Relaxed structures: CdSnO2

In CdSnO2, every Cd atom was replaced by Mg, Zn or Ge. Each began in the structure of CdSnO2, and the atoms and the lattice relaxed within its symmetry.

CdSnO2 (P4mm), unstable to distortion according to a learned potential, relaxed in vdW-DF2 (SIESTA):
{"group": "P4mm", "cell": {"a": 4.194, "c": 4.553}, "sites": [["Cd", "1a", 0, 0, 0.1977], ["O", "2c", 0, 0.5, 0.0107], ["Sn", "1b", 0.5, 0.5, 0.7809]]}

MgSnO2 (P4mm), unstable to distortion according to a learned potential, relaxed in rev-vdW-DF2 (VASP):
{"group": "P4mm", "cell": {"a": 3.868, "c": 4.798}, "sites": [["Mg", "1a", 0, 0, 0.1367], ["O", "2c", 0, 0.5, 0.0306], ["Sn", "1b", 0.5, 0.5, 0.8021]]}

MgSnO2 (P4mm), unstable to distortion according to a learned potential, relaxed in vdW-DF2 (SIESTA):
{"group": "P4mm", "cell": {"a": 3.996, "c": 4.954}, "sites": [["Mg", "1a", 0, 0, 0.1281], ["O", "2c", 0, 0.5, 0.0352], ["Sn", "1b", 0.5, 0.5, 0.8015]]}

ZnSnO2 (P4mm), unstable to distortion according to a learned potential, relaxed in vdW-DF2 (SIESTA):
{"group": "P4mm", "cell": {"a": 4.02, "c": 4.528}, "sites": [["O", "2c", 0, 0.5, 0.037], ["Sn", "1b", 0.5, 0.5, 0.7783], ["Zn", "1a", 0, 0, 0.1478]]}

GeSnO2 (P4mm), unstable to distortion according to a learned potential, relaxed in vdW-DF2 (SIESTA):
{"group": "P4mm", "cell": {"a": 3.897, "c": 5.176}, "sites": [["Ge", "1a", 0, 0, 0.208], ["O", "2c", 0, 0.5, 0.0101], ["Sn", "1b", 0.5, 0.5, 0.7718]]}

MgSnO2 (P4mm), held on the lattice of CdSnO2, relaxed in rev-vdW-DF2 (VASP):
{"group": "P4mm", "cell": {"a": 3.974, "c": 4.411}, "sites": [["Mg", "1a", 0, 0, 0.1327], ["O", "2c", 0, 0.5, 0.0361], ["Sn", "1b", 0.5, 0.5, 0.7951]]}

MgSnO2 (P4mm), held on the lattice of CdSnO2, relaxed in vdW-DF2 (SIESTA):
{"group": "P4mm", "cell": {"a": 4.197, "c": 4.541}, "sites": [["Mg", "1a", 0, 0, 0.1152], ["O", "2c", 0, 0.5, 0.0419], ["Sn", "1b", 0.5, 0.5, 0.801]]}
